Relaxed structures: NaAgCl2

In NaAgCl2, one Cl atom in 16 (next to 4 Ag and 2 Na) was replaced by S or Se. All runs used one cell of 32 atoms, in which the atoms and the lattice relaxed.

S substituting for Cl (next to 4 Ag and 2 Na) in NaAgCl2 (P4/mmm), 1 in 16, relaxed in PBEsol (Quantum ESPRESSO):
{"group": "Fmm2", "cell": {"a": 11.011, "b": 15.575, "c": 15.662}, "sites": [["Ag", "8c", 0, 0.095, 0.1032], ["Ag", "8c", 0, 0.1206, 0.8767], ["Ag", "8c", 0, 0.1262, 0.6246], ["Ag", "8c", 0, 0.1276, 0.3761], ["Cl", "4a", 0, 0, 0.2545], ["Cl", "4a", 0, 0, 0.5011], ["Cl", "4a", 0, 0, 0.7317], ["Cl", "8c", 0, 0.2339, 0.7641], ["Cl", "8c", 0, 0.2448, 0.5115], ["Cl", "16e", 0.235, 0.1244, 0.126], ["Cl", "16e", 0.2366, 0.1267, 0.3752], ["Na", "8b", 0.25, 0.25, 0.0015], ["Na", "8b", 0.25, 0.25, 0.2489], ["Na", "8d", 0.249, 0, 0.4988], ["Na", "8d", 0.2496, 0, 0.2514], ["S", "4a", 0, 0, 0.9728]]}

Se substituting for Cl (next to 4 Ag and 2 Na) in NaAgCl2 (P4/mmm), 1 in 16, relaxed in PBEsol (Quantum ESPRESSO):
{"group": "Fmm2", "cell": {"a": 11.058, "b": 15.545, "c": 15.719}, "sites": [["Ag", "8c", 0, 0.0975, 0.8916], ["Ag", "8c", 0, 0.1264, 0.3775], ["Ag", "8c", 0, 0.1265, 0.129], ["Ag", "8c", 0, 0.1283, 0.6248], ["Cl", "4a", 0, 0, 0.2687], ["Cl", "4a", 0, 0, 0.4992], ["Cl", "4a", 0, 0, 0.7453], ["Cl", "8c", 0, 0.2382, 0.2433], ["Cl", "8c", 0, 0.2462, 0.4911], ["Cl", "16e", 0.2356, 0.1276, 0.6264], ["Cl", "16e", 0.237, 0.1241, 0.875], ["Na", "8b", 0.25, 0.25, 0.2527], ["Na", "8b", 0.25, 0.25, 0.4992], ["Na", "8d", 0.244, 0, 0.5021], ["Na", "8d", 0.2496, 0, 0.2489], ["Se", "4a", 0, 0, 0.0288]]}
